Relaxed structures: Ba2Au

In Ba2Au, one Au atom in 8 was replaced by Ni, Zn or Pt. All runs used one cell of 24 atoms, in which the atoms and the lattice relaxed.

Ba2Au (I41/amd), relaxed in r2SCAN:
{"group": "I4_1/amd", "origin": 2, "cell": {"a": 9.503, "c": 13.44}, "sites": [["Au", "8d", 0, 0, 0.5], ["Ba", "16h", 0, 0.0139, 0.257]]}

Ba2Au (I41/amd), relaxed in PBEsol:
{"group": "I4_1/amd", "origin": 2, "cell": {"a": 9.299, "c": 13.155}, "sites": [["Au", "8d", 0, 0, 0.5], ["Ba", "16h", 0, 0.0134, 0.2569]]}

Ba2Au (I41/amd), relaxed in HSE06:
{"group": "I4_1/amd", "origin": 2, "cell": {"a": 9.575, "c": 13.54}, "sites": [["Au", "8d", 0, 0, 0.5], ["Ba", "16h", 0, 0.0149, 0.2575]]}

Ba2Au (I41/amd), relaxed in HISS:
{"group": "I4_1/amd", "origin": 2, "cell": {"a": 9.601, "c": 13.572}, "sites": [["Au", "8d", 0, 0, 0.5], ["Ba", "16h", 0, 0.0148, 0.2574]]}

Ni substituting for Au in Ba2Au (I41/amd), 1 in 8, relaxed in r2SCAN:
{"group": "P2/m", "cell": {"a": 9.424, "b": 9.448, "c": 13.395, "beta": 90.46}, "sites": [["Au", "1b", 0, 0.5, 0], ["Au", "1e", 0.5, 0.5, 0], ["Au", "1g", 0.5, 0, 0.5], ["Au", "4o", 0.2483, 0.2494, 0.7496], ["Ba", "2m", 0.0086, 0, 0.7318], ["Ba", "2m", 0.4859, 0, 0.7425], ["Ba", "2n", 0.0116, 0.5, 0.7568], ["Ba", "2n", 0.4852, 0.5, 0.7554], ["Ba", "4o", 0.2383, 0.2282, 0.5056], ["Ba", "4o", 0.2496, 0.2615, 0.9929], ["Ni", "1c", 0, 0, 0.5]]}

Ni substituting for Au in Ba2Au (I41/amd), 1 in 8, relaxed in PBEsol:
{"group": "P2/m", "cell": {"a": 9.198, "b": 9.24, "c": 13.148, "beta": 90.78}, "sites": [["Au", "1b", 0, 0.5, 0], ["Au", "1e", 0.5, 0.5, 0], ["Au", "1g", 0.5, 0, 0.5], ["Au", "4o", 0.2478, 0.2491, 0.7497], ["Ba", "2m", 0.0072, 0, 0.7312], ["Ba", "2m", 0.4878, 0, 0.7421], ["Ba", "2n", 0.0096, 0.5, 0.7568], ["Ba", "2n", 0.4854, 0.5, 0.7561], ["Ba", "4o", 0.2381, 0.2288, 0.5062], ["Ba", "4o", 0.2495, 0.26, 0.9924], ["Ni", "1c", 0, 0, 0.5]]}

Ni substituting for Au in Ba2Au (I41/amd), 1 in 8, relaxed in HSE06:
{"group": "P2/m", "cell": {"a": 9.5, "b": 9.517, "c": 13.482, "beta": 90.39}, "sites": [["Au", "1b", 0, 0.5, 0], ["Au", "1e", 0.5, 0.5, 0], ["Au", "1g", 0.5, 0, 0.5], ["Au", "4o", 0.2479, 0.2493, 0.7494], ["Ba", "2m", 0.009, 0, 0.7313], ["Ba", "2m", 0.4843, 0, 0.742], ["Ba", "2n", 0.0124, 0.5, 0.7571], ["Ba", "2n", 0.4842, 0.5, 0.7557], ["Ba", "4o", 0.2376, 0.2271, 0.5057], ["Ba", "4o", 0.2496, 0.2625, 0.9927], ["Ni", "1c", 0, 0, 0.5]]}

Zn substituting for Au in Ba2Au (I41/amd), 1 in 8, relaxed in r2SCAN:
{"group": "P2/m", "cell": {"a": 9.544, "b": 9.524, "c": 13.466, "beta": 90.24}, "sites": [["Au", "1b", 0, 0.5, 0], ["Au", "1c", 0, 0, 0.5], ["Au", "1e", 0.5, 0.5, 0], ["Au", "4o", 0.249, 0.2501, 0.7503], ["Ba", "2m", 0.0122, 0, 0.7438], ["Ba", "2m", 0.4839, 0, 0.7482], ["Ba", "2n", 0.0139, 0.5, 0.7585], ["Ba", "2n", 0.4858, 0.5, 0.7571], ["Ba", "4o", 0.2448, 0.2401, 0.5079], ["Ba", "4o", 0.2496, 0.2651, 0.9927], ["Zn", "1g", 0.5, 0, 0.5]]}

Zn substituting for Au in Ba2Au (I41/amd), 1 in 8, relaxed in PBEsol:
{"group": "P2/m", "cell": {"a": 9.334, "b": 9.313, "c": 13.176, "beta": 90.21}, "sites": [["Au", "1b", 0, 0.5, 0], ["Au", "1c", 0, 0, 0.5], ["Au", "1e", 0.5, 0.5, 0], ["Au", "4o", 0.2495, 0.2499, 0.75], ["Ba", "2m", 0.0122, 0, 0.7439], ["Ba", "2m", 0.4846, 0, 0.7484], ["Ba", "2n", 0.0138, 0.5, 0.758], ["Ba", "2n", 0.4864, 0.5, 0.7571], ["Ba", "4o", 0.2443, 0.2408, 0.5077], ["Ba", "4o", 0.2496, 0.2645, 0.9927], ["Zn", "1g", 0.5, 0, 0.5]]}

Zn substituting for Au in Ba2Au (I41/amd), 1 in 8, relaxed in HSE06:
{"group": "P2/m", "cell": {"a": 9.622, "b": 9.6, "c": 13.561, "beta": 90.29}, "sites": [["Au", "1b", 0, 0.5, 0], ["Au", "1c", 0, 0, 0.5], ["Au", "1e", 0.5, 0.5, 0], ["Au", "4o", 0.2487, 0.25, 0.7504], ["Ba", "2m", 0.0128, 0, 0.7434], ["Ba", "2m", 0.4823, 0, 0.7491], ["Ba", "2n", 0.0145, 0.5, 0.7589], ["Ba", "2n", 0.4844, 0.5, 0.7576], ["Ba", "4o", 0.2435, 0.2401, 0.5086], ["Ba", "4o", 0.2495, 0.2662, 0.9925], ["Zn", "1g", 0.5, 0, 0.5]]}

Pt substituting for Au in Ba2Au (I41/amd), 1 in 8, relaxed in r2SCAN:
{"group": "P2/m", "cell": {"a": 9.455, "b": 9.477, "c": 13.383, "beta": 90.27}, "sites": [["Au", "1b", 0, 0.5, 0], ["Au", "1e", 0.5, 0.5, 0], ["Au", "1g", 0.5, 0, 0.5], ["Au", "4o", 0.2494, 0.2497, 0.7498], ["Ba", "2m", 0.0104, 0, 0.7343], ["Ba", "2m", 0.4854, 0, 0.7429], ["Ba", "2n", 0.0137, 0.5, 0.7567], ["Ba", "2n", 0.4857, 0.5, 0.7552], ["Ba", "4o", 0.2401, 0.2287, 0.5053], ["Ba", "4o", 0.2498, 0.2626, 0.9935], ["Pt", "1c", 0, 0, 0.5]]}

Pt substituting for Au in Ba2Au (I41/amd), 1 in 8, relaxed in PBEsol:
{"group": "P2/m", "cell": {"a": 9.236, "b": 9.252, "c": 13.168, "beta": 90.48}, "sites": [["Au", "1b", 0, 0.5, 0], ["Au", "1e", 0.5, 0.5, 0], ["Au", "1g", 0.5, 0, 0.5], ["Au", "4o", 0.2491, 0.2496, 0.7501], ["Ba", "2m", 0.0088, 0, 0.7339], ["Ba", "2m", 0.487, 0, 0.7419], ["Ba", "2n", 0.0117, 0.5, 0.7573], ["Ba", "2n", 0.4863, 0.5, 0.7566], ["Ba", "4o", 0.2405, 0.2305, 0.5064], ["Ba", "4o", 0.2497, 0.2609, 0.9927], ["Pt", "1c", 0, 0, 0.5]]}

Pt substituting for Au in Ba2Au (I41/amd), 1 in 8, relaxed in HSE06:
{"group": "P2/m", "cell": {"a": 9.526, "b": 9.553, "c": 13.463, "beta": 90.22}, "sites": [["Au", "1b", 0, 0.5, 0], ["Au", "1e", 0.5, 0.5, 0], ["Au", "1g", 0.5, 0, 0.5], ["Au", "4o", 0.2492, 0.2497, 0.7498], ["Ba", "2m", 0.0107, 0, 0.7334], ["Ba", "2m", 0.484, 0, 0.7426], ["Ba", "2n", 0.0146, 0.5, 0.7568], ["Ba", "2n", 0.4846, 0.5, 0.7553], ["Ba", "4o", 0.239, 0.2269, 0.5053], ["Ba", "4o", 0.2498, 0.2636, 0.9932], ["Pt", "1c", 0, 0, 0.5]]}

Pt substituting for Au in Ba2Au (I41/amd), 1 in 8, relaxed in HISS:
{"group": "P2/m", "cell": {"a": 9.55, "b": 9.576, "c": 13.496, "beta": 90.24}, "sites": [["Au", "1b", 0, 0.5, 0], ["Au", "1e", 0.5, 0.5, 0], ["Au", "1g", 0.5, 0, 0.5], ["Au", "4o", 0.2492, 0.2496, 0.7498], ["Ba", "2m", 0.0107, 0, 0.7335], ["Ba", "2m", 0.4846, 0, 0.7428], ["Ba", "2n", 0.0142, 0.5, 0.7567], ["Ba", "2n", 0.4849, 0.5, 0.7552], ["Ba", "4o", 0.239, 0.2271, 0.5053], ["Ba", "4o", 0.2498, 0.2633, 0.9934], ["Pt", "1c", 0, 0, 0.5]]}
